Relaxed structures: AgInSeTe

In AgInSeTe, every In atom was replaced by Al or Ga. Each began in the structure of AgInSeTe, and the atoms and the lattice relaxed within its symmetry.

AgInSeTe (I212121), relaxed in BEEF-vdW (VASP):
{"group": "I2_12_12_1", "cell": {"a": 6.417, "b": 6.533, "c": 12.565}, "sites": [["Ag", "4c", 0, 0.25, 0.6128], ["In", "4c", 0, 0.25, 0.1195], ["Se", "4b", 0.25, 0.0136, 0], ["Te", "4a", 0.242, 0.5, 0.75]]}

AgAlSeTe (I212121), relaxed in r2SCAN (our DFT code):
{"group": "I2_12_12_1", "cell": {"a": 6.112, "b": 6.31, "c": 11.449}, "sites": [["Ag", "4c", 0, 0.25, 0.6123], ["Al", "4c", 0, 0.25, 0.1159], ["Se", "4b", 0.25, 0.0416, 0], ["Te", "4a", 0.2307, 0.5, 0.25]]}

AgAlSeTe (I212121), relaxed in BEEF-vdW (VASP):
{"group": "I2_12_12_1", "cell": {"a": 6.231, "b": 6.441, "c": 11.554}, "sites": [["Ag", "4c", 0, 0.25, 0.6157], ["Al", "4c", 0, 0.25, 0.1152], ["Se", "4b", 0.25, 0.0443, 0], ["Te", "4a", 0.2265, 0.5, 0.25]]}

AgGaSeTe (I212121), relaxed in r2SCAN (our DFT code):
{"group": "I2_12_12_1", "cell": {"a": 6.099, "b": 6.309, "c": 11.517}, "sites": [["Ag", "4c", 0, 0.25, 0.6103], ["Ga", "4c", 0, 0.25, 0.1185], ["Se", "4b", 0.25, 0.038, 0], ["Te", "4a", 0.236, 0.5, 0.25]]}

AgGaSeTe (I212121), relaxed in PBEsol (our DFT code):
{"group": "I2_12_12_1", "cell": {"a": 6.02, "b": 6.185, "c": 11.589}, "sites": [["Ag", "4c", 0, 0.25, 0.6108], ["Ga", "4c", 0, 0.25, 0.1187], ["Se", "4b", 0.25, 0.0302, 0], ["Te", "4a", 0.2416, 0.5, 0.25]]}

AgGaSeTe (I212121), relaxed in BEEF-vdW (VASP):
{"group": "I2_12_12_1", "cell": {"a": 6.233, "b": 6.435, "c": 11.739}, "sites": [["Ag", "4c", 0, 0.25, 0.6127], ["Ga", "4c", 0, 0.25, 0.1184], ["Se", "4b", 0.25, 0.038, 0], ["Te", "4a", 0.2346, 0.5, 0.25]]}

AgGaSeTe (I212121), held on the lattice of AgInSeTe, relaxed in r2SCAN (our DFT code):
{"group": "I2_12_12_1", "cell": {"a": 6.288, "b": 6.4, "c": 12.319}, "sites": [["Ag", "4c", 0, 0.25, 0.6188], ["Ga", "4c", 0, 0.25, 0.1162], ["Se", "4b", 0.25, 0.04, 0], ["Te", "4a", 0.2287, 0.5, 0.25]]}

AgGaSeTe (I212121), held on the lattice of AgInSeTe, relaxed in PBEsol (our DFT code):
{"group": "I2_12_12_1", "cell": {"a": 6.216, "b": 6.286, "c": 12.304}, "sites": [["Ag", "4c", 0, 0.25, 0.6171], ["Ga", "4c", 0, 0.25, 0.1169], ["Se", "4b", 0.25, 0.0301, 0], ["Te", "4a", 0.2366, 0.5, 0.25]]}

AgGaSeTe (I212121), held on the lattice of AgInSeTe, relaxed in BEEF-vdW (VASP):
{"group": "I2_12_12_1", "cell": {"a": 6.417, "b": 6.533, "c": 12.565}, "sites": [["Ag", "4c", 0, 0.25, 0.6219], ["Ga", "4c", 0, 0.25, 0.1155], ["Se", "4b", 0.25, 0.0401, 0], ["Te", "4a", 0.2272, 0.5, 0.25]]}
